Relaxed structures: AuSb2

In AuSb2, every Au atom was replaced by Pd or Pt. Each began in the structure of AuSb2, and the atoms and the lattice relaxed within its symmetry.

AuSb2 (Pa-3), relaxed in PBE (VASP):
{"group": "Pa-3", "cell": {"a": 6.782}, "sites": [["Au", "4a", 0, 0, 0], ["Sb", "8c", 0.1238, 0.6238, 0.8762]]}

PdSb2 (Pa-3), relaxed in PBE (VASP):
{"group": "Pa-3", "cell": {"a": 6.562}, "sites": [["Pd", "4a", 0, 0, 0], ["Sb", "8c", 0.1271, 0.6271, 0.8729]]}

PdSb2 (Pa-3), relaxed in r2SCAN (VASP):
{"group": "Pa-3", "cell": {"a": 6.523}, "sites": [["Pd", "4a", 0, 0, 0], ["Sb", "8c", 0.1262, 0.6262, 0.8738]]}

PtSb2 (Pa-3), held on the lattice of AuSb2, relaxed in PBE (VASP):
{"group": "Pa-3", "cell": {"a": 6.782}, "sites": [["Pt", "4a", 0, 0, 0], ["Sb", "8c", 0.1245, 0.6245, 0.8755]]}

PtSb2 (Pa-3), held on the lattice of AuSb2, relaxed in r2SCAN (VASP):
{"group": "Pa-3", "cell": {"a": 6.735}, "sites": [["Pt", "4a", 0, 0, 0], ["Sb", "8c", 0.1239, 0.6239, 0.8761]]}
